Relaxed structures: TaC

One point defect at a time was put into TaC: C vacancy; Ta vacancy; H interstitial. The perfect cell has 32 atoms. Its lattice was held, and the atoms relaxed.

A neutral C vacancy in TaC (Fm-3m), 32-atom cell, relaxed in PBE (VASP):
{"group": "Im-3m", "cell": {"a": 8.957}, "sites": [["C", "6b", 0, 0, 0.5], ["C", "24h", 0, 0.2499, 0.2499], ["Ta", "8c", 0.25, 0.25, 0.25], ["Ta", "12d", 0, 0.25, 0.5], ["Ta", "12e", 0, 0, 0.2549]]}

A neutral Ta vacancy in TaC (Fm-3m), 32-atom cell, relaxed in PBE (VASP):
{"group": "Im-3m", "cell": {"a": 8.957}, "sites": [["C", "8c", 0.25, 0.25, 0.25], ["C", "12d", 0, 0.25, 0.5], ["C", "12e", 0, 0, 0.252], ["Ta", "6b", 0, 0, 0.5], ["Ta", "24h", 0, 0.2447, 0.2447]]}

A neutral H interstitial in TaC (Fm-3m), 32-atom cell, relaxed in PBE (VASP):
{"group": "R3m", "cell": {"a": 12.667, "c": 7.757}, "sites": [["C", "3a", 0, 0, 0.4969], ["C", "9b", 0.0831, 0.1662, 0.1709], ["C", "9b", 0.166, 0.083, 0.8352], ["C", "9b", 0.1676, 0.3353, 0.8372], ["C", "18c", 0.0003, 0.2506, 0.503], ["H", "3a", 0, 0, 0.6449], ["Ta", "3a", 0, 0, 0.0006], ["Ta", "9b", 0.0901, 0.1801, 0.6732], ["Ta", "9b", 0.1673, 0.3347, 0.3375], ["Ta", "9b", 0.1698, 0.0849, 0.332], ["Ta", "18c", 0.0015, 0.2507, 0.0052]]}
